Relaxed structures: Ti2CN

The C and N atoms of Ti2CN were arranged in different patterns on the sites that they share. All patterns used one cell of 12 atoms with 6 of these sites, and the atoms and the lattice relaxed.

Ti2CN (P-3m1), P-3m1 order with 33% unlike pairs, relaxed in r2SCAN (VASP):
{"group": "P-3m1", "cell": {"a": 2.992, "c": 15.331}, "sites": [["C", "1a", 0, 0, 0], ["C", "2c", 0, 0, 0.1675], ["N", "1b", 0, 0, 0.5], ["N", "2c", 0, 0, 0.3358], ["Ti", "2d", "1/3", "2/3", 0.0818], ["Ti", "2d", "1/3", "2/3", 0.4165], ["Ti", "2d", "1/3", "2/3", 0.7543]]}

Ti2CN (P-3m1), P-3m1 order with 33% unlike pairs, relaxed in PBEsol (GPAW):
{"group": "P-3m1", "cell": {"a": 2.981, "c": 15.095}, "sites": [["C", "1a", 0, 0, 0], ["C", "2c", 0, 0, 0.1663], ["N", "1b", 0, 0, 0.5], ["N", "2c", 0, 0, 0.3347], ["Ti", "2d", "1/3", "2/3", 0.0821], ["Ti", "2d", "1/3", "2/3", 0.4156], ["Ti", "2d", "1/3", "2/3", 0.7537]]}

Ti2CN (P-3m1), P-3m1 order with 100% unlike pairs, relaxed in r2SCAN (VASP):
{"group": "P-3m1", "cell": {"a": 2.983, "c": 5.145}, "sites": [["C", "1b", 0, 0, 0.5], ["N", "1a", 0, 0, 0], ["Ti", "2d", "1/3", "2/3", 0.2539]]}

Ti2CN (P-3m1), P-3m1 order with 100% unlike pairs, relaxed in PBEsol (GPAW):
{"group": "P-3m1", "cell": {"a": 2.966, "c": 5.092}, "sites": [["C", "1a", 0, 0, 0], ["N", "1b", 0, 0, 0.5], ["Ti", "2d", "1/3", "2/3", 0.2471]]}

Ti2CN (P3m1), relaxed in r2SCAN (VASP):
{"group": "P3m1", "cell": {"a": 2.986, "c": 15.398}, "sites": [["C", "1a", 0, 0, 0.1675], ["C", "1a", 0, 0, 0.666], ["C", "1a", 0, 0, 0.8342], ["N", "1a", 0, 0, 0.0008], ["N", "1a", 0, 0, 0.3355], ["N", "1a", 0, 0, 0.4984], ["Ti", "1b", "1/3", "2/3", 0.0851], ["Ti", "1b", "1/3", "2/3", 0.417], ["Ti", "1b", "1/3", "2/3", 0.7503], ["Ti", "1c", "2/3", "1/3", 0.2488], ["Ti", "1c", "2/3", "1/3", 0.5873], ["Ti", "1c", "2/3", "1/3", 0.9139]]}

Ti2CN (P3m1), relaxed in PBEsol (GPAW):
{"group": "P3m1", "cell": {"a": 2.973, "c": 15.189}, "sites": [["C", "1a", 0, 0, 0.1671], ["C", "1a", 0, 0, 0.6668], ["C", "1a", 0, 0, 0.8338], ["N", "1a", 0, 0, 0.0003], ["N", "1a", 0, 0, 0.3352], ["N", "1a", 0, 0, 0.4991], ["Ti", "1b", "1/3", "2/3", 0.084], ["Ti", "1b", "1/3", "2/3", 0.4173], ["Ti", "1b", "1/3", "2/3", 0.7507], ["Ti", "1c", "2/3", "1/3", 0.2486], ["Ti", "1c", "2/3", "1/3", 0.5869], ["Ti", "1c", "2/3", "1/3", 0.9148]]}
